Relaxed structures: RuNiSi2

Films of RuNiSi2 with (010) faces were cut to different thicknesses. Each has the bulk's composition, and bare surfaces. Indices refer to the conventional cell of the ordered crystal (Pmn21). The in-plane lattice was held at the bulk's, and all atoms relaxed.

The (010) surface of RuNiSi2 (Pmn21), 5.5 Å film, relaxed in r2SCAN (VASP):
8
Lattice="6.2014 0 0 0 3.0342 0 0 0 17.7174" pbc="T T F"
Si 0.406 1.517 6.628
Ru 4.382 1.517 7.429
Ni 1.817 0 7.582
Si 5.797 0 8.529
Si 2.697 1.517 9.188
Ni 4.918 1.517 10.135
Ru 1.281 0 10.288
Si 3.507 0 11.089

The (010) surface of RuNiSi2 (Pmn21), 10.9 Å film, relaxed in r2SCAN (VASP):
16
Lattice="6.2014 0 0 0 3.0342 0 0 0 23.1802" pbc="T T F"
Si 0.464 1.517 6.717
Ru 4.377 1.517 7.501
Ni 1.893 0 7.598
Si 5.78 0 8.539
Si 2.74 1.517 9.207
Ni 4.924 1.517 10.223
Ru 1.183 0 10.268
Si 3.444 0 11.214
Si 0.343 1.517 11.966
Ru 4.284 1.517 12.912
Ni 1.823 0 12.957
Si 5.841 0 13.974
Si 2.679 1.517 14.641
Ni 4.993 1.517 15.582
Ru 1.277 0 15.679
Si 3.565 0 16.464

The (010) surface of RuNiSi2 (Pmn21), 16.4 Å film, relaxed in r2SCAN (VASP):
24
Lattice="6.2014 0 0 0 3.0342 0 0 0 28.6431" pbc="T T F"
Si 0.473 1.517 6.739
Ru 4.383 1.517 7.523
Ni 1.9 0 7.62
Si 5.787 0 8.558
Si 2.748 1.517 9.225
Ni 4.927 1.517 10.247
Ru 1.192 0 10.287
Si 3.45 0 11.231
Si 0.367 1.517 11.982
Ru 4.308 1.517 12.94
Ni 1.844 0 12.979
Si 5.831 0 13.979
Si 2.73 1.517 14.664
Ru 1.207 0 15.703
Ni 4.945 1.517 15.664
Si 3.468 0 16.661
Si 0.349 1.517 17.413
Ni 1.826 0 18.396
Ru 4.292 1.517 18.356
Si 5.848 0 19.418
Si 2.686 1.517 20.085
Ni 5.001 1.517 21.023
Ru 1.282 0 21.121
Si 3.574 0 21.904
